Computed properties of Rb3CrCl6 (I4/mmm)

This crystal was built from Rb3FeF6 (I4/mmm) by replacing Fe by Mn, then replacing Mn by Cr, then replacing F by Cl.

Method
We optimised the atoms and lattice with plane-wave PBEsol in VASP, keeping the symmetry. For comparison we relaxed it with local-orbital LDA+U (SIESTA; U = 3.5 eV on Cr 3d).

Computing times, on virtual CPUs of a shared server
Method | k-points | One run
PBEsol (VASP) | 5×5×5 | not given
LDA+U (SIESTA) | 5×5×5 | 68 s on 4 CPUs
One run is the wall time to compute the 10-atom cell from scratch, at fixed geometry with those k-points, plus any analysis of its bands, orbitals and charges, which differs between methods.

A machine-learned potential finds that this structure, once disturbed, distorts and gains at least 77 meV per atom. The spins were started parallel, and another order may lie lower.

Structure
The crystal is tetragonal, I4/mmm (No. 139), with a = 7.680 Å, c = 11.110 Å. Its sites are Cl 8i (0, 0.299, 0), 4e (0, 0, 0.2159); Cr 2a (0, 0, 0); Rb 4d (0, 1/2, 1/4), 2b (0, 0, 1/2). Cr has 6 Cl at 2.30 to 2.40 Å.

Properties
Property | Method and value
Band gap (eV) | PBEsol gives 1.51, LDA+U gives 2.15
Formation energy (eV/atom) | PBEsol gives −1.608
Spin moment per atom (μB) | PBEsol gives 0.30, LDA+U gives 0.30
Volume per atom (Å³) | PBEsol gives 32.77, LDA+U gives 30.73

In PBEsol the valence edge is mainly Cr d; the conduction edge is mainly Cr d.